Relaxed structures: MnGaSi

In MnGaSi, every Ga atom was replaced by Al or Zn. Each began in the structure of MnGaSi, and the atoms and the lattice relaxed within its symmetry.

MnGaSi (I4/mmm), relaxed in optB86b-vdW (VASP):
{"group": "I4/mmm", "cell": {"a": 2.952, "c": 18.496}, "sites": [["Ga", "4e", 0, 0, 0.4318], ["Mn", "4e", 0, 0, 0.1537], ["Si", "4e", 0, 0, 0.2887]]}

MnGaSi (I4/mmm), relaxed in HSE12s (our DFT code):
{"group": "I4/mmm", "cell": {"a": 2.926, "c": 18.28}, "sites": [["Ga", "4e", 0, 0, 0.43], ["Mn", "4e", 0, 0, 0.1537], ["Si", "4e", 0, 0, 0.2893]]}

MnAlSi (I4/mmm), relaxed in PBEsol (our DFT code):
{"group": "I4/mmm", "cell": {"a": 2.917, "c": 18.802}, "sites": [["Al", "4e", 0, 0, 0.4284], ["Mn", "4e", 0, 0, 0.1554], ["Si", "4e", 0, 0, 0.288]]}

MnAlSi (I4/mmm), relaxed in optB86b-vdW (VASP):
{"group": "I4/mmm", "cell": {"a": 2.948, "c": 18.754}, "sites": [["Al", "4e", 0, 0, 0.4288], ["Mn", "4e", 0, 0, 0.1548], ["Si", "4e", 0, 0, 0.2883]]}

MnAlSi (I4/mmm), relaxed in HSE06 (our DFT code):
{"group": "I4/mmm", "cell": {"a": 2.933, "c": 18.427}, "sites": [["Al", "4e", 0, 0, 0.4269], ["Mn", "4e", 0, 0, 0.1543], ["Si", "4e", 0, 0, 0.2887]]}

MnAlSi (I4/mmm), relaxed in HSE12s (our DFT code):
{"group": "I4/mmm", "cell": {"a": 2.925, "c": 18.409}, "sites": [["Al", "4e", 0, 0, 0.4266], ["Mn", "4e", 0, 0, 0.1541], ["Si", "4e", 0, 0, 0.2891]]}

MnZnSi (I4/mmm), spin-polarized, unstable to distortion according to a learned potential, relaxed in PBEsol (our DFT code) (doubtful: two programs disagree under PBEsol):
{"group": "I4/mmm", "cell": {"a": 2.923, "c": 18.439}, "sites": [["Mn", "4e", 0, 0, 0.1542], ["Si", "4e", 0, 0, 0.2892], ["Zn", "4e", 0, 0, 0.4305]]}

MnZnSi (I4/mmm), spin-polarized, unstable to distortion according to a learned potential, relaxed in optB86b-vdW (VASP):
{"group": "I4/mmm", "cell": {"a": 2.949, "c": 18.583}, "sites": [["Mn", "4e", 0, 0, 0.1545], ["Si", "4e", 0, 0, 0.2891], ["Zn", "4e", 0, 0, 0.4304]]}

MnZnSi (I4/mmm), spin-polarized, unstable to distortion according to a learned potential, relaxed in HSE06 (our DFT code) (doubtful):
{"group": "I4/mmm", "cell": {"a": 3.087, "c": 20.132}, "sites": [["Mn", "4e", 0, 0, 0.1483], ["Si", "4e", 0, 0, 0.2835], ["Zn", "4e", 0, 0, 0.4374]]}

MnZnSi (I4/mmm), spin-polarized, unstable to distortion according to a learned potential, relaxed in HSE12s (our DFT code) (doubtful):
{"group": "I4/mmm", "cell": {"a": 3.197, "c": 20.692}, "sites": [["Mn", "4e", 0, 0, 0.1447], ["Si", "4e", 0, 0, 0.277], ["Zn", "4e", 0, 0, 0.439]]}

MnAlSi (I4/mmm), held on the lattice of MnGaSi, relaxed in r2SCAN (our DFT code):
{"group": "I4/mmm", "cell": {"a": 2.941, "c": 18.322}, "sites": [["Al", "4e", 0, 0, 0.428], ["Mn", "4e", 0, 0, 0.1542], ["Si", "4e", 0, 0, 0.2879]]}

MnAlSi (I4/mmm), held on the lattice of MnGaSi, relaxed in PBEsol (our DFT code):
{"group": "I4/mmm", "cell": {"a": 2.926, "c": 18.438}, "sites": [["Al", "4e", 0, 0, 0.4289], ["Mn", "4e", 0, 0, 0.1545], ["Si", "4e", 0, 0, 0.2881]]}

MnAlSi (I4/mmm), held on the lattice of MnGaSi, relaxed in optB86b-vdW (VASP):
{"group": "I4/mmm", "cell": {"a": 2.952, "c": 18.496}, "sites": [["Al", "4e", 0, 0, 0.429], ["Mn", "4e", 0, 0, 0.1542], ["Si", "4e", 0, 0, 0.2883]]}

MnAlSi (I4/mmm), held on the lattice of MnGaSi, relaxed in HSE06 (our DFT code):
{"group": "I4/mmm", "cell": {"a": 2.933, "c": 18.298}, "sites": [["Al", "4e", 0, 0, 0.4273], ["Mn", "4e", 0, 0, 0.1539], ["Si", "4e", 0, 0, 0.2888]]}

MnAlSi (I4/mmm), held on the lattice of MnGaSi, relaxed in HSE12s (our DFT code):
{"group": "I4/mmm", "cell": {"a": 2.926, "c": 18.281}, "sites": [["Al", "4e", 0, 0, 0.427], ["Mn", "4e", 0, 0, 0.1538], ["Si", "4e", 0, 0, 0.2891]]}
